Relaxed structures: FeZn2Al3Ga3

In FeZn2Al3Ga3, every Zn atom was replaced by Mg, Ag, Cd or Hg. Each began in the structure of FeZn2Al3Ga3, and the atoms and the lattice relaxed within its symmetry.

FeZn2Al3Ga3 (P-62m), relaxed in PBEsol (GPAW):
{"group": "P-62m", "cell": {"a": 7.085, "c": 3.119}, "sites": [["Al", "3g", 0, 0.735, 0.5], ["Fe", "1a", 0, 0, 0], ["Ga", "3f", 0, 0.367, 0], ["Zn", "2d", "1/3", "2/3", 0.5]]}

FeMg2Al3Ga3 (P-62m), unstable to distortion according to a learned potential, relaxed in r2SCAN (VASP):
{"group": "P-62m", "cell": {"a": 7.517, "c": 3.109}, "sites": [["Al", "3g", 0, 0.7575, 0.5], ["Fe", "1a", 0, 0, 0], ["Ga", "3f", 0, 0.3476, 0], ["Mg", "2d", "1/3", "2/3", 0.5]]}

FeAg2Al3Ga3 (P-62m), relaxed in r2SCAN (VASP):
{"group": "P-62m", "cell": {"a": 7.252, "c": 3.066}, "sites": [["Ag", "2d", "1/3", "2/3", 0.5], ["Al", "3g", 0, 0.7403, 0.5], ["Fe", "1a", 0, 0, 0], ["Ga", "3f", 0, 0.3586, 0]]}

FeCd2Al3Ga3 (P-62m), spin-polarized, relaxed in r2SCAN (VASP) (doubtful):
{"group": "P-62m", "cell": {"a": 7.33, "c": 3.375}, "sites": [["Al", "3g", 0, 0.7592, 0.5], ["Cd", "2d", "1/3", "2/3", 0.5], ["Fe", "1a", 0, 0, 0], ["Ga", "3f", 0, 0.3448, 0]]}

FeHg2Al3Ga3 (P-62m), spin-polarized, unstable to distortion according to a learned potential, relaxed in r2SCAN (VASP) (doubtful):
{"group": "P-62m", "cell": {"a": 7.215, "c": 3.471}, "sites": [["Al", "3g", 0, 0.755, 0.5], ["Fe", "1a", 0, 0, 0], ["Ga", "3f", 0, 0.347, 0], ["Hg", "2d", "1/3", "2/3", 0.5]]}

FeAg2Al3Ga3 (P-62m), held on the lattice of FeZn2Al3Ga3, relaxed in PBEsol (GPAW):
{"group": "P-62m", "cell": {"a": 7.085, "c": 3.119}, "sites": [["Ag", "2d", "1/3", "2/3", 0.5], ["Al", "3g", 0, 0.7375, 0.5], ["Fe", "1a", 0, 0, 0], ["Ga", "3f", 0, 0.3629, 0]]}

FeAg2Al3Ga3 (P-62m), held on the lattice of FeZn2Al3Ga3, relaxed in r2SCAN (VASP):
{"group": "P-62m", "cell": {"a": 7.083, "c": 3.097}, "sites": [["Ag", "2d", "1/3", "2/3", 0.5], ["Al", "3g", 0, 0.7385, 0.5], ["Fe", "1a", 0, 0, 0], ["Ga", "3f", 0, 0.3592, 0]]}
